Computed properties of CaMg2CdO4 (Cmmm)

This crystal was modelled from Mg3CdO4 (Cmmm) by replacing 33.3% of the Mg by Ca in an ordered pattern.

The geometry is from r2SCAN (our DFT code, 500 eV cutoff) under symmetry constraints. Single-point runs followed with the hybrid HSE06 (VASP). Values from PBEsol (our DFT code) follow a separate relaxation.

Computing times, on virtual CPUs of a shared AMD EPYC server
Method | k-points | One run
r2SCAN (our DFT code) | 5×5×8 | 33 s on 1 CPU
PBEsol (our DFT code) | 5×5×8 | 18 s on 1 CPU
r2SCAN+D3(BJ)-ATM (our DFT code) | 5×5×8 | 19 s on 1 CPU
LC-ωPBE (VASP) | 3×3×4 | not given
HSE06 (VASP) | 3×3×4 | not given
HSE06+BSE (VASP) | 5×5×8 | not given
One run is the wall time to compute the 8-atom cell from scratch, at fixed geometry with those k-points, plus any analysis of its bands, orbitals and charges, which differs between methods. The time of a method with +BSE in its name includes its semilocal bands and screening, but not the run whose gap it borrows.

The crystal is orthorhombic (Cmmm). Its primitive cell in JSON:
{"lattice_angstrom": [[3.1925, -4.5374, 0.0], [3.1925, 4.5374, 0.0], [0.0, 0.0, 3.2209]], "species": ["O", "O", "O", "O", "Ca", "Mg", "Mg", "Cd"], "fractional": [[0.2481, 0.2481, 0.5], [0.7519, 0.7519, 0.5], [0.751, 0.249, 0.0], [0.249, 0.751, 0.0], [0.0, 0.0, 0.0], [0.0, 0.5, 0.5], [0.5, 0.0, 0.5], [0.5, 0.5, 0.0]]}

Property | Method and value
Band gap (eV) | r2SCAN gives 2.95, HSE06 gives 3.80, PBEsol gives 2.21
Formation energy (eV/atom) | r2SCAN gives −2.448, PBEsol gives −2.283
Volume per atom (Å³) | r2SCAN gives 11.66, PBEsol gives 11.59
Mean static permittivity | r2SCAN gives 36.4, PBEsol gives 31.6

In r2SCAN the gap is indirect; the valence edge is mainly O p; the conduction edge is mainly Mg s and O s. LC-ωPBE typically makes a semiconductor's gap 4.5 eV too wide. The hybrid LC-ωPBE in the program VASP disagrees on the band gap, giving 9.27 eV. Excitons were added by the Bethe-Salpeter equation (HSE06+BSE, in VASP), on r2SCAN bands moved rigidly to the gap of HSE06. The equation's k-mesh and limited bands can put its refractive index 5% off, or 10% near the absorption edge. HSE06's gap is often 1 to 3 eV too narrow in a wide-gap crystal, and about 1 eV in a thin film, which puts the excitons too low by as much, and an index up to 15% too high. In HSE06+BSE, the mean refractive index at 589 nm is 2.03. The cohesive energies that follow leave out zero-point motion and spin-orbit coupling. Auxiliary-field quantum Monte Carlo (AFQMC, in our DFT code with VASP) gives a cohesive energy of 4.63 ± 0.08 eV/atom at the r2SCAN geometry, while PBEsol gives 4.82, r2SCAN gives 4.69, Hartree-Fock gives 2.91 and the RPA on Hartree-Fock's orbitals gives 4.28.

At 0 K, r2SCAN finds no imaginary vibration at the zone centre, though the machine-learned potential MACE-MPA-0 finds it unstable, with imaginary vibration at the zone centre (down to 76i cm⁻¹). Its r2SCAN energy of mixing from Mg3CdO4 and Ca3CdO4 in the Cmmm structure is +109 meV/atom.